Relaxed structures: ZnO

Shear strain was applied to ZnO between [1-100] and [11-20]. The strain is the decrease of the right angle between them, in hundredths of a radian. Only the atoms relaxed in the strained cells.

ZnO (P63mc), +1.8% shear strain between [1-100] and [11-20], relaxed in r2SCAN (VASP):
{"group": "P2_1", "cell": {"a": 3.213, "b": 5.231, "c": 3.239, "beta": 119.22}, "sites": [["O", "2a", 0.3339, 0.6212, 0.6704], ["Zn", "2a", 0.3325, 0.9998, 0.6681]]}

ZnO (P63mc), +1.8% shear strain between [1-100] and [11-20], relaxed in PBEsol (Quantum ESPRESSO):
{"group": "P2_1", "cell": {"a": 3.206, "b": 5.216, "c": 3.231, "beta": 119.22}, "sites": [["O", "2a", 0.3332, 0.621, 0.6702], ["Zn", "2a", 0.3333, 0, 0.6685]]}

ZnO (P63mc), +3.6% shear strain between [1-100] and [11-20], relaxed in r2SCAN (VASP):
{"group": "P2_1", "cell": {"a": 3.188, "b": 5.231, "c": 3.239, "beta": 118.44}, "sites": [["O", "2a", 0.3338, 0.6212, 0.675], ["Zn", "2a", 0.3323, 0.9998, 0.6683]]}

ZnO (P63mc), +3.6% shear strain between [1-100] and [11-20], relaxed in PBEsol (Quantum ESPRESSO):
{"group": "P2_1", "cell": {"a": 3.181, "b": 5.216, "c": 3.232, "beta": 118.44}, "sites": [["O", "2a", 0.3329, 0.621, 0.6735], ["Zn", "2a", 0.3334, 0, 0.6703]]}

ZnO (P63mc), +5.4% shear strain between [1-100] and [11-20], relaxed in r2SCAN (VASP):
{"group": "P2_1", "cell": {"a": 3.163, "b": 5.231, "c": 3.24, "beta": 117.66}, "sites": [["O", "2a", 0.3338, 0.6212, 0.6801], ["Zn", "2a", 0.3317, 0.9998, 0.6677]]}

ZnO (P63mc), +5.4% shear strain between [1-100] and [11-20], relaxed in PBEsol (Quantum ESPRESSO):
{"group": "P2_1", "cell": {"a": 3.156, "b": 5.216, "c": 3.232, "beta": 117.66}, "sites": [["O", "2a", 0.3323, 0.621, 0.6768], ["Zn", "2a", 0.3334, 0, 0.6721]]}
